Computed properties of Cs3FBr2 (P-3m1)

The starting structure is a calculated one from the Open Quantum Materials Database.

The geometry is from HSE06 (VASP, 520 eV cutoff) under symmetry constraints. Single-point runs followed with rSCAN (GPAW). Values from r2SCAN (VASP) and the machine-learned potential SevenNet-0 follow a separate relaxation.

Computing times, on virtual CPUs of a shared AMD EPYC server
Method | k-points | One run
HSE06 (VASP) | 5×5×2 | not given
r2SCAN (VASP) | 7×7×2 | not given
rSCAN (GPAW) | 7×7×2 | 2.7 min on 2 CPUs
TASK (GPAW) | 7×7×2 | 3 min on 2 CPUs
TASK (VASP) | 7×7×2 | not given
DD-r2SCANH (VASP) | 4×4×1 | not given
HSE06+BSE (VASP) | 6×6×2 | not given
SevenNet-0 | n/a | under 1 s on 1 CPU
One run is the wall time to compute the 6-atom cell from scratch, at fixed geometry with those k-points, plus any analysis of its bands, orbitals and charges, which differs between methods. One run of DD-r2SCANH (VASP) leaves out the run for its permittivity. Semilocal runs correct the energies, forces and stresses of HSE06 (VASP) for a coarse k-mesh, and a single run's time leaves them out. The time of a method with +BSE in its name includes its semilocal bands and screening, but not the run whose gap it borrows.

The formation energy's elemental references include the Br2 molecule.

data_Cs3FBr2
_symmetry_space_group_name_H-M 'P-3m1'
_symmetry_Int_Tables_number 164
_cell_length_a 4.829
_cell_length_b 4.829
_cell_length_c 12.22
_cell_angle_alpha 90
_cell_angle_beta 90
_cell_angle_gamma 120
loop_
_atom_site_label
_atom_site_fract_x
_atom_site_fract_y
_atom_site_fract_z
F1 0 0 0.5
Br1 0.6667 0.3333 0.1867
Cs1 0 0 0
Cs2 0.3333 0.6667 0.3729

At 0 K, PBEsol in the program GPAW finds no imaginary vibration at the zone centre.

Property | Method and value
Band gap (eV) | HSE06 gives 5.55, r2SCAN gives 4.97, rSCAN gives 4.90
Formation energy (eV/atom) | HSE06 gives −2.176, r2SCAN gives −2.327, SevenNet-0 gives −2.105
Volume per atom (Å³) | HSE06 gives 41.12, r2SCAN gives 40.21, SevenNet-0 gives 41.97
Bulk modulus (GPa) | SevenNet-0 gives 17
Harmonic-mean electron mass (m_e) | r2SCAN gives 0.398
Shear modulus (GPa) | SevenNet-0 gives 5

In HSE06 the gap is direct; the valence edge is mainly Br p; the conduction edge is mainly Cs s and Br s. TASK in the program VASP disagrees on the harmonic-mean electron mass, giving 0.632 m_e. TASK in the program GPAW disagrees on the harmonic-mean electron mass, giving 0.624 m_e. Excitons were added by the Bethe-Salpeter equation (HSE06+BSE, in VASP), on PBEsol bands moved rigidly to the gap of HSE06. In tests, such excitons' binding energies lay up to 35% above those of published calculations. The ions are held still. In a polar crystal their screening weakens the real binding, at times severalfold if it is well under 1 eV. The equation's k-mesh and limited bands can put its refractive index 5% off, or 10% near the absorption edge. HSE06's gap is often 1 to 3 eV too narrow in a wide-gap crystal, and about 1 eV in a thin film, which puts the excitons too low by as much, and an index up to 15% too high. In HSE06+BSE, the lowest direct exciton's binding energy is 0.89 eV, the lowest bright exciton's energy is 4.66 eV and the mean refractive index at 589 nm is 1.76. The binding energy counts from the smallest direct gap, and that exciton is bright.